Relaxed structures: La5Pb3

The amount of Cd in La5Pb3 was varied, by putting it in place of one Pb atom in cells of 32 and 16 atoms. In each cell the atoms and the lattice relaxed.

Cd substituting for Pb in La5Pb3 (P63/mcm), 8.33% Cd, relaxed in r2SCAN:
{"group": "Amm2", "cell": {"a": 14.295, "b": 16.591, "c": 9.567}, "sites": [["Cd", "2b", 0.5, 0, 0.4008], ["La", "2a", 0, 0, 0.758], ["La", "2b", 0.5, 0, 0.759], ["La", "4c", 0.2465, 0, 0.241], ["La", "4d", 0, 0.1211, 0.1228], ["La", "4e", 0.5, 0.1195, 0.1228], ["La", "8f", 0.1251, 0.1683, 0.5002], ["La", "8f", 0.2501, 0.1215, 0.8782], ["La", "8f", 0.3743, 0.1633, 0.4973], ["Pb", "2a", 0, 0, 0.3954], ["Pb", "4c", 0.2484, 0, 0.6063], ["Pb", "4d", 0, 0.1957, 0.8039], ["Pb", "4e", 0.5, 0.1973, 0.8041], ["Pb", "8f", 0.2501, 0.1964, 0.1956]]}

Cd substituting for Pb in La5Pb3 (P63/mcm), 8.33% Cd, relaxed in PBE:
{"group": "Amm2", "cell": {"a": 14.104, "b": 16.703, "c": 9.613}, "sites": [["Cd", "2b", 0.5, 0, 0.401], ["La", "2a", 0, 0, 0.757], ["La", "2b", 0.5, 0, 0.7601], ["La", "4c", 0.2471, 0, 0.2414], ["La", "4d", 0, 0.1216, 0.1239], ["La", "4e", 0.5, 0.1203, 0.1217], ["La", "8f", 0.126, 0.1683, 0.4998], ["La", "8f", 0.2505, 0.1215, 0.8777], ["La", "8f", 0.3734, 0.1645, 0.498], ["Pb", "2a", 0, 0, 0.396], ["Pb", "4c", 0.249, 0, 0.6062], ["Pb", "4d", 0, 0.1953, 0.8042], ["Pb", "4e", 0.5, 0.197, 0.8039], ["Pb", "8f", 0.2505, 0.1961, 0.1952]]}

Cd substituting for Pb in La5Pb3 (P63/mcm), 16.7% Cd, relaxed in r2SCAN:
16
Lattice="0 0 -7.1285 4.8116 -8.2865 0 -4.7705 -8.2628 0" pbc="T T T"
La -1.075 -14.544 -5.346
Pb -2.875 -11.516 -5.346
Pb 1.046 -8.271 -5.346
La -2.475 -8.226 -5.346
Cd -2.839 -4.917 -5.346
La -1.153 -1.997 -5.346
La 0.016 -11.047 -3.559
La 0.007 -5.533 -3.559
Pb -1.02 -8.283 -1.782
La 2.474 -8.293 -1.782
La -3.615 -6.261 -1.782
Pb 2.919 -5.048 -1.782
Pb -1.892 -3.277 -1.782
La 1.163 -2.028 -1.782
La 0.016 -11.047 -0.006
La 0.007 -5.533 -0.006

Cd substituting for Pb in La5Pb3 (P63/mcm), 16.7% Cd, relaxed in PBE:
16
Lattice="0 0 -6.9643 4.8734 -8.3588 0 -4.8022 -8.3177 0" pbc="T T T"
La -1.082 -14.623 -5.223
Pb -2.897 -11.58 -5.223
La -2.447 -8.289 -5.223
Pb 1.096 -8.34 -5.223
Cd -2.869 -4.969 -5.223
La -1.171 -2.029 -5.223
La 0.024 -11.118 -3.428
La 0.035 -5.579 -3.428
La 2.517 -8.37 -1.741
Pb -1.039 -8.344 -1.741
La -3.639 -6.304 -1.741
Pb 2.969 -5.113 -1.741
Pb -1.901 -3.292 -1.741
La 1.169 -2.046 -1.741
La 0.024 -11.118 -0.054
La 0.035 -5.579 -0.054
